Relaxed structures: GeP

In GeP, every Ge atom was replaced by Si, Sn or Pb. Each began in the structure of GeP, and the atoms and the lattice relaxed within its symmetry.

GeP (R3m), relaxed in r2SCAN+rVV10 (our DFT code):
{"group": "R3m", "cell": {"a": 3.618, "c": 23.187}, "sites": [["Ge", "3a", 0, 0, 0.1023], ["Ge", "3a", 0, 0, 0.9961], ["P", "3a", 0, 0, 0.2843], ["P", "3a", 0, 0, 0.481]]}

GeP (R3m), relaxed in LDA (VASP):
{"group": "R3m", "cell": {"a": 3.62, "c": 21.631}, "sites": [["Ge", "3a", 0, 0, 0.1062], ["Ge", "3a", 0, 0, 0.9921], ["P", "3a", 0, 0, 0.2765], ["P", "3a", 0, 0, 0.4888]]}

GeP (R3m), relaxed in optB88-vdW (CP2K):
{"group": "R3m", "cell": {"a": 3.692, "c": 23.042}, "sites": [["Ge", "3a", 0, 0, 0.0054], ["Ge", "3a", 0, 0, 0.8961], ["P", "3a", 0, 0, 0.5161], ["P", "3a", 0, 0, 0.7186]]}

SiP (R3m), relaxed in r2SCAN+rVV10 (our DFT code):
{"group": "R3m", "cell": {"a": 3.515, "c": 23.063}, "sites": [["P", "3a", 0, 0, 0.288], ["P", "3a", 0, 0, 0.4772], ["Si", "3a", 0, 0, 0.1005], ["Si", "3a", 0, 0, 0.998]]}

SiP (R3m), relaxed in LDA (VASP):
{"group": "R3m", "cell": {"a": 3.493, "c": 22.132}, "sites": [["P", "3a", 0, 0, 0.5185], ["P", "3a", 0, 0, 0.7163], ["Si", "3a", 0, 0, 0.0039], ["Si", "3a", 0, 0, 0.8977]]}

SnP (R3m), relaxed in r2SCAN+rVV10 (our DFT code):
{"group": "R3m", "cell": {"a": 3.921, "c": 23.98}, "sites": [["P", "3a", 0, 0, 0.2755], ["P", "3a", 0, 0, 0.4898], ["Sn", "3a", 0, 0, 0.1087], ["Sn", "3a", 0, 0, 0.9897]]}

SnP (R3m), relaxed in rVV10 (our DFT code):
{"group": "R3m", "cell": {"a": 4.0, "c": 23.893}, "sites": [["P", "3a", 0, 0, 0.2729], ["P", "3a", 0, 0, 0.4924], ["Sn", "3a", 0, 0, 0.1103], ["Sn", "3a", 0, 0, 0.9881]]}

SnP (R3m), relaxed in LDA (VASP):
{"group": "R3m", "cell": {"a": 3.911, "c": 22.661}, "sites": [["P", "3a", 0, 0, 0.2687], ["P", "3a", 0, 0, 0.4967], ["Sn", "3a", 0, 0, 0.1119], ["Sn", "3a", 0, 0, 0.9864]]}

PbP (R3m), unstable to distortion according to a learned potential, relaxed in r2SCAN+rVV10 (our DFT code) (doubtful):
{"group": "R3m", "cell": {"a": 4.075, "c": 23.4}, "sites": [["P", "3a", 0, 0, 0.2656], ["P", "3a", 0, 0, 0.5003], ["Pb", "3a", 0, 0, 0.1144], ["Pb", "3a", 0, 0, 0.9834]]}

PbP (R3m), unstable to distortion according to a learned potential, relaxed in rVV10 (our DFT code):
{"group": "R3m", "cell": {"a": 4.165, "c": 23.702}, "sites": [["P", "3a", 0, 0, 0.2639], ["P", "3a", 0, 0, 0.5022], ["Pb", "3a", 0, 0, 0.1154], ["Pb", "3a", 0, 0, 0.9823]]}

PbP (R3m), unstable to distortion according to a learned potential, relaxed in LDA (VASP):
{"group": "R3m", "cell": {"a": 4.037, "c": 22.727}, "sites": [["P", "3a", 0, 0, 0.2583], ["P", "3a", 0, 0, 0.5088], ["Pb", "3a", 0, 0, 0.1159], ["Pb", "3a", 0, 0, 0.9808]]}

PbP (R3m), unstable to distortion according to a learned potential, relaxed in optB88-vdW (CP2K):
{"group": "R3m", "cell": {"a": 4.193, "c": 23.939}, "sites": [["P", "3a", 0, 0, 0.4998], ["P", "3a", 0, 0, 0.7344], ["Pb", "3a", 0, 0, 0.0172], ["Pb", "3a", 0, 0, 0.8849]]}

SiP (R3m), held on the lattice of GeP, relaxed in r2SCAN+rVV10 (our DFT code):
{"group": "R3m", "cell": {"a": 3.618, "c": 23.173}, "sites": [["P", "3a", 0, 0, 0.2899], ["P", "3a", 0, 0, 0.4753], ["Si", "3a", 0, 0, 0.1004], ["Si", "3a", 0, 0, 0.9981]]}

SiP (R3m), held on the lattice of GeP, relaxed in rVV10 (our DFT code):
{"group": "R3m", "cell": {"a": 3.694, "c": 22.945}, "sites": [["P", "3a", 0, 0, 0.5229], ["P", "3a", 0, 0, 0.7119], ["Si", "3a", 0, 0, 0.0029], ["Si", "3a", 0, 0, 0.8986]]}

SiP (R3m), held on the lattice of GeP, relaxed in LDA (VASP):
{"group": "R3m", "cell": {"a": 3.62, "c": 21.63}, "sites": [["P", "3a", 0, 0, 0.5184], ["P", "3a", 0, 0, 0.7163], ["Si", "3a", 0, 0, 0.0053], ["Si", "3a", 0, 0, 0.8963]]}
